Relaxed structures: CdHgZn2S4

Biaxial strain was applied to CdHgZn2S4 in the (10-10) plane. Positive strain is tensile. The atoms and the rest of the lattice relaxed, so that the only stress is the imposed one.

CdHgZn2S4 (P3m1), relaxed in LDA (CP2K):
{"group": "P3m1", "cell": {"a": 3.902, "c": 13.025}, "sites": [["Cd", "1a", 0, 0, 0.2457], ["Hg", "1a", 0, 0, 0.7434], ["S", "1a", 0, 0, 0.054], ["S", "1a", 0, 0, 0.5525], ["S", "1c", "2/3", "1/3", 0.324], ["S", "1c", "2/3", "1/3", 0.8252], ["Zn", "1c", "2/3", "1/3", 0.0011], ["Zn", "1c", "2/3", "1/3", 0.5001]]}

CdHgZn2S4 (P3m1), -1% biaxial strain in the (10-10) plane, relaxed in PBEsol (our DFT code):
{"group": "Cm", "cell": {"a": 6.894, "b": 3.899, "c": 12.962, "beta": 90.0}, "sites": [["Cd", "2a", 0.0001, 0, 0.7532], ["Hg", "2a", 0.4995, 0.5, 0.2557], ["S", "2a", 0.1701, 0.5, 0.1755], ["S", "2a", 0.1703, 0.5, 0.6778], ["S", "2a", 0.4973, 0.5, 0.4482], ["S", "2a", 0.4973, 0.5, 0.9457], ["Zn", "2a", 0.166, 0.5, 0.5], ["Zn", "2a", 0.1661, 0.5, 0.9979]]}

CdHgZn2S4 (P3m1), +1% biaxial strain in the (10-10) plane, relaxed in PBEsol (our DFT code):
{"group": "Cm", "cell": {"a": 6.751, "b": 3.977, "c": 13.224, "beta": 90.01}, "sites": [["Cd", "2a", 0.0001, 0, 0.754], ["Hg", "2a", 0.4994, 0.5, 0.2567], ["S", "2a", 0.3367, 0, 0.1747], ["S", "2a", 0.3368, 0, 0.6768], ["S", "2a", 0.4974, 0.5, 0.447], ["S", "2a", 0.4975, 0.5, 0.9446], ["Zn", "2a", 0.3327, 0, 0.5011], ["Zn", "2a", 0.3328, 0, 0.9992]]}

CdHgZn2S4 (P3m1), +2% biaxial strain in the (10-10) plane, relaxed in PBEsol (our DFT code):
{"group": "Cm", "cell": {"a": 6.684, "b": 4.017, "c": 13.354, "beta": 90.02}, "sites": [["Cd", "2a", 0.5, 0.5, 0.7543], ["Hg", "2a", 0.4989, 0.5, 0.2571], ["S", "2a", 0.34, 0, 0.1744], ["S", "2a", 0.3402, 0, 0.6764], ["S", "2a", 0.4948, 0.5, 0.4464], ["S", "2a", 0.4951, 0.5, 0.944], ["Zn", "2a", 0.3321, 0, 0.5016], ["Zn", "2a", 0.3324, 0, 0.9998]]}

CdHgZn2S4 (P3m1), +2% biaxial strain in the (10-10) plane, relaxed in r2SCAN (our DFT code):
{"group": "Cm", "cell": {"a": 6.731, "b": 4.045, "c": 13.48, "beta": 90.04}, "sites": [["Cd", "2a", 0.5, 0.5, 0.7542], ["Hg", "2a", 0.4987, 0.5, 0.2574], ["S", "2a", 0.3399, 0, 0.1738], ["S", "2a", 0.3402, 0, 0.676], ["S", "2a", 0.495, 0.5, 0.4467], ["S", "2a", 0.4951, 0.5, 0.944], ["Zn", "2a", 0.3322, 0, 0.5019], ["Zn", "2a", 0.3322, 0, 0]]}

CdHgZn2S4 (P3m1), +2% biaxial strain in the (10-10) plane, relaxed in LDA (CP2K):
{"group": "Cm", "cell": {"a": 6.62, "b": 3.981, "c": 13.282, "beta": 90.01}, "sites": [["Cd", "2a", 0.4998, 0.5, 0.2451], ["Hg", "2a", 0.4987, 0.5, 0.7426], ["S", "2a", 0.3401, 0, 0.8259], ["S", "2a", 0.3403, 0, 0.3249], ["S", "2a", 0.4947, 0.5, 0.5536], ["S", "2a", 0.495, 0.5, 0.0551], ["Zn", "2a", 0.3322, 0, 0.499], ["Zn", "2a", 0.3326, 0, 0.9999]]}

CdHgZn2S4 (P3m1), +2% biaxial strain in the (10-10) plane, other dimensions held, relaxed in PBEsol (our DFT code):
{"group": "Cm", "cell": {"a": 6.821, "b": 4.017, "c": 13.354, "beta": 90.0}, "sites": [["Cd", "2a", 0.4999, 0.5, 0.2465], ["Hg", "2a", 0.4995, 0.5, 0.7439], ["S", "2a", 0.3365, 0, 0.3229], ["S", "2a", 0.3365, 0, 0.8248], ["S", "2a", 0.4976, 0.5, 0.5533], ["S", "2a", 0.4978, 0.5, 0.0556], ["Zn", "2a", 0.3326, 0, 0.4986], ["Zn", "2a", 0.3328, 0, 0.0004]]}
